Relaxed structures: InSb

Films of InSb with (010) faces were cut to different thicknesses. Each has the bulk's composition, and bare surfaces. The in-plane lattice was held at the bulk's, and all atoms relaxed.

InSb (Pmmn), relaxed in LDA (VASP):
{"group": "Pmmn", "origin": 2, "cell": {"a": 5.814, "b": 5.838, "c": 3.111}, "sites": [["In", "2a", 0.25, 0.25, 0.9915], ["Sb", "2b", 0.25, 0.75, 0.7667]]}

The (010) surface of InSb (Pmmn), 8.8 Å film, relaxed in LDA (VASP):
6
Lattice="3.111 0 0 0 5.8141 0 0 0 18.8347" pbc="T T F"
Sb 2.761 0 6.42
In 2.506 2.907 6.716
In 0.133 0 9.417
Sb 1.072 2.907 9.417
In 2.506 2.907 12.118
Sb 2.761 0 12.415

The (010) surface of InSb (Pmmn), 11.7 Å film, relaxed in LDA (VASP):
8
Lattice="3.111 0 0 0 5.8141 0 0 0 21.7521" pbc="T T F"
Sb 2.215 0 6.213
In 2.181 2.907 6.916
In 0.16 0 9.041
Sb 0.667 2.907 9.643
Sb 2.444 0 12.109
In 2.951 2.907 12.711
In 0.93 0 14.836
Sb 0.896 2.907 15.539

The (010) surface of InSb (Pmmn), 14.6 Å film, relaxed in LDA (VASP):
10
Lattice="3.111 0 0 0 5.8141 0 0 0 24.6694" pbc="T T F"
Sb 2.561 0 6.308
In 2.489 2.907 6.732
In 3.096 0 9.272
Sb 0.958 2.907 9.445
Sb 2.614 0 12.335
In 0.248 2.907 12.335
Sb 0.958 2.907 15.224
In 3.096 0 15.397
In 2.489 2.907 17.937
Sb 2.561 0 18.362

The (010) surface of InSb (Pmmn), 17.5 Å film, relaxed in LDA (VASP):
12
Lattice="3.111 0 0 0 5.8141 0 0 0 27.5868" pbc="T T F"
Sb 2.373 0 6.337
In 2.182 2.907 6.752
In 2.924 0 9.239
Sb 0.732 2.907 9.469
Sb 2.395 0 12.245
In 0.222 2.907 12.407
In 2.889 0 15.18
Sb 0.716 2.907 15.342
Sb 2.379 0 18.118
In 0.187 2.907 18.348
In 0.929 0 20.835
Sb 0.738 2.907 21.249
